Relaxed structures: Pt

Films of Pt with (111) faces were cut to different thicknesses. Each has the bulk's composition, and bare surfaces. The in-plane lattice was held at the bulk's, and all atoms relaxed.

The (111) surface of Pt (Fm-3m), 6.8 Å film, relaxed in PBEsol (VASP):
3
Lattice="2.7694 0 0 -1.3847 2.3984 0 0 0 17.5539" pbc="T T F"
Pt 0 1.599 6.503
Pt 1.385 0.799 8.777
Pt 0 0 11.051

The (111) surface of Pt (Fm-3m), 11.4 Å film, relaxed in PBEsol (VASP):
5
Lattice="2.7694 0 0 -1.3847 2.3984 0 0 0 22.1078" pbc="T T F"
Pt 0 1.599 6.54
Pt 1.385 0.799 8.816
Pt 0 0 11.054
Pt 0 1.599 13.292
Pt 1.385 0.799 15.568

The (111) surface of Pt (Fm-3m), 15.9 Å film, relaxed in PBEsol (VASP):
7
Lattice="2.7694 0 0 -1.3847 2.3984 0 0 0 26.6618" pbc="T T F"
Pt 0 1.599 6.557
Pt 1.385 0.799 8.833
Pt 0 0 11.081
Pt 0 1.599 13.331
Pt 1.385 0.799 15.581
Pt 0 0 17.829
Pt 0 1.599 20.105

The (111) surface of Pt (Fm-3m), 20.5 Å film, relaxed in PBEsol (VASP):
9
Lattice="2.7694 0 0 -1.3847 2.3984 0 0 0 31.2157" pbc="T T F"
Pt 0 1.599 6.572
Pt 1.385 0.799 8.85
Pt 0 0 11.099
Pt 0 1.599 13.349
Pt 1.385 0.799 15.608
Pt 0 0 17.867
Pt 0 1.599 20.116
Pt 1.385 0.799 22.365
Pt 0 0 24.644
